Relaxed structures: Pb3Se2Te

Films of Pb3Se2Te with (001) faces were cut to different thicknesses. Each has the bulk's composition, and bare surfaces. Indices refer to the conventional cell of the ordered crystal (Immm). On the cubic axes of the simpler crystal in which Se and Te aren't told apart, (001) is of the type {110}. The in-plane lattice was held at the bulk's, and all atoms relaxed.

Pb3Se2Te (Immm), relaxed in LDA (CP2K):
{"group": "Immm", "cell": {"a": 4.325, "b": 6.141, "c": 12.978}, "sites": [["Pb", "2c", 0, 0, 0.5], ["Pb", "4i", 0, 0, 0.177], ["Se", "4j", 0, 0.5, 0.163], ["Te", "2b", 0, 0.5, 0.5]]}

The (001) surface of Pb3Se2Te (Immm), 6.6 Å film, relaxed in r2SCAN (VASP):
6
Lattice="4.4484 0 0 0 6.3232 0 0 0 17.6645" pbc="T T F"
Pb 2.224 3.162 6.644
Se 2.224 0 6.748
Pb 0 0 8.832
Te 0 3.162 8.832
Se 2.224 0 10.917
Pb 2.224 3.162 11.021

The (001) surface of Pb3Se2Te (Immm), 6.6 Å film, relaxed in PBEsol (VASP):
6
Lattice="4.3918 0 0 0 6.238 0 0 0 17.6645" pbc="T T F"
Pb 2.196 3.119 6.631
Se 2.196 0 6.789
Pb 0 0 8.832
Te 0 3.119 8.832
Se 2.196 0 10.876
Pb 2.196 3.119 11.033

The (001) surface of Pb3Se2Te (Immm), 6.6 Å film, relaxed in LDA (CP2K):
6
Lattice="4.3257 0 0 0 6.1405 0 0 0 17.6645" pbc="T T F"
Pb 2.163 3.07 6.637
Se 2.163 0 6.837
Pb 0 0 8.832
Te 0 3.07 8.832
Se 2.163 0 10.828
Pb 2.163 3.07 11.028

The (001) surface of Pb3Se2Te (Immm), 13.2 Å film, relaxed in r2SCAN (VASP):
12
Lattice="4.4484 0 0 0 6.3232 0 0 0 24.2571" pbc="T T F"
Pb 2.224 3.162 6.543
Se 2.224 0 6.566
Pb 0 0 8.41
Te 0 3.162 8.595
Se 2.224 0 11.082
Pb 2.224 3.162 11.305
Pb 0 0 12.952
Se 0 3.162 13.175
Te 2.224 0 15.662
Pb 2.224 3.162 15.847
Pb 0 0 17.714
Se 0 3.162 17.691

The (001) surface of Pb3Se2Te (Immm), 13.2 Å film, relaxed in PBEsol (VASP):
12
Lattice="4.3918 0 0 0 6.238 0 0 0 24.2571" pbc="T T F"
Se 2.196 0 6.647
Pb 2.196 3.119 6.708
Pb 0 0 8.505
Te 0 3.119 8.772
Se 2.196 0 11.023
Pb 2.196 3.119 11.34
Pb 0 0 12.917
Se 0 3.119 13.234
Te 2.196 0 15.485
Pb 2.196 3.119 15.753
Pb 0 0 17.549
Se 0 3.119 17.61

The (001) surface of Pb3Se2Te (Immm), 13.2 Å film, relaxed in LDA (CP2K):
12
Lattice="4.3257 0 0 0 6.1405 0 0 0 24.2571" pbc="T T F"
Se 2.163 0 6.729
Pb 2.163 3.07 6.798
Pb 0 0 8.545
Te 0 3.07 8.825
Se 2.163 0 11.035
Pb 2.163 3.07 11.371
Pb 0 0 12.886
Se 0 3.07 13.222
Te 2.163 0 15.432
Pb 2.163 3.07 15.712
Pb 0 0 17.459
Se 0 3.07 17.528

The (001) surface of Pb3Se2Te (Immm), 19.8 Å film, relaxed in r2SCAN (VASP):
18
Lattice="4.4484 0 0 0 6.3232 0 0 0 30.8498" pbc="T T F"
Se 2.224 0 6.574
Pb 2.224 3.162 6.557
Pb 0 0 8.459
Te 0 3.162 8.632
Se 2.224 0 10.978
Pb 2.224 3.162 11.196
Pb 0 0 12.996
Se 0 3.162 13.197
Te 2.224 0 15.425
Pb 2.224 3.162 15.425
Se 0 3.162 17.653
Pb 0 0 17.853
Pb 2.224 3.162 19.654
Se 2.224 0 19.872
Te 0 3.162 22.218
Pb 0 0 22.39
Se 2.224 0 24.276
Pb 2.224 3.162 24.292

The (001) surface of Pb3Se2Te (Immm), 19.8 Å film, relaxed in PBEsol (VASP):
18
Lattice="4.3918 0 0 0 6.238 0 0 0 30.8498" pbc="T T F"
Se 2.196 0 6.702
Pb 2.196 3.119 6.716
Pb 0 0 8.597
Te 0 3.119 8.794
Se 2.196 0 11.013
Pb 2.196 3.119 11.255
Pb 0 0 13.035
Se 0 3.119 13.255
Te 2.196 0 15.425
Pb 2.196 3.119 15.425
Se 0 3.119 17.595
Pb 0 0 17.815
Pb 2.196 3.119 19.595
Se 2.196 0 19.836
Te 0 3.119 22.056
Pb 0 0 22.253
Se 2.196 0 24.148
Pb 2.196 3.119 24.134

The (001) surface of Pb3Se2Te (Immm), 19.8 Å film, relaxed in LDA (CP2K):
18
Lattice="4.3257 0 0 0 6.1405 0 0 0 30.8498" pbc="T T F"
Se 2.163 0 6.841
Pb 2.163 3.07 6.849
Pb 0 0 8.696
Te 0 3.07 8.892
Se 2.163 0 11.082
Pb 2.163 3.07 11.325
Pb 0 0 13.064
Se 0 3.07 13.288
Te 2.163 0 15.425
Pb 2.163 3.07 15.425
Se 0 3.07 17.562
Pb 0 0 17.785
Pb 2.163 3.07 19.524
Se 2.163 0 19.768
Te 0 3.07 21.958
Pb 0 0 22.154
Se 2.163 0 24.009
Pb 2.163 3.07 24.001
